Relaxed structures: HfTiSi4

Films of HfTiSi4 with (010) faces were cut to different thicknesses. Each has the bulk's composition, and bare surfaces. Indices refer to the conventional cell of the ordered crystal (Amm2). The in-plane lattice was held at the bulk's, and all atoms relaxed.

The (010) surface of HfTiSi4 (Amm2), 3.6 Å film, relaxed in PBE (GPAW):
12
Lattice="14.159 0 0 0 3.621 0 0 0 14.8062" pbc="T T F"
Si 0.498 1.811 5.072
Si 13.186 0 5.352
Si 4.095 0 6.373
Ti 1.519 0 6.552
Si 10.229 1.811 7.249
Hf 12.95 1.811 7.296
Hf 5.871 1.811 7.51
Si 3.149 1.811 7.557
Ti 8.599 0 8.254
Si 11.175 0 8.433
Si 6.106 0 9.454
Si 7.577 1.811 9.734

The (010) surface of HfTiSi4 (Amm2), 5.4 Å film, relaxed in PBE (GPAW):
18
Lattice="14.159 0 0 0 3.621 0 0 0 16.6125" pbc="T T F"
Si 13.647 0 6.444
Si 1.015 1.811 6.368
Si 3.535 0 6.549
Hf 5.64 1.811 6.475
Ti 8.387 0 6.601
Si 10.304 1.811 6.567
Ti 1.516 0 8.306
Si 6.263 0 8.306
Si 10.454 0 8.306
Si 3.528 1.811 8.306
Si 7.977 1.811 8.306
Hf 12.639 1.811 8.306
Ti 8.387 0 10.012
Si 10.304 1.811 10.045
Si 3.535 0 10.063
Hf 5.64 1.811 10.138
Si 13.647 0 10.169
Si 1.015 1.811 10.245

The (010) surface of HfTiSi4 (Amm2), 7.2 Å film, relaxed in PBE (GPAW):
24
Lattice="14.159 0 0 0 3.621 0 0 0 18.4187" pbc="T T F"
Si 13.769 0 6.188
Si 1.132 1.811 6.367
Si 10.34 1.811 6.5
Si 3.435 0 6.644
Ti 8.396 0 6.642
Hf 5.559 1.811 6.626
Hf 12.734 1.811 8.085
Si 10.532 0 8.158
Si 7.908 1.811 8.319
Ti 1.443 0 8.395
Si 6.262 0 8.413
Si 3.444 1.811 8.374
Ti 8.523 0 10.024
Si 13.341 0 10.005
Si 10.524 1.811 10.044
Si 0.828 1.811 10.1
Si 3.453 0 10.261
Hf 5.654 1.811 10.333
Ti 1.317 0 11.777
Si 10.514 0 11.774
Hf 12.639 1.811 11.793
Si 3.261 1.811 11.919
Si 8.211 1.811 12.052
Si 6.69 0 12.231
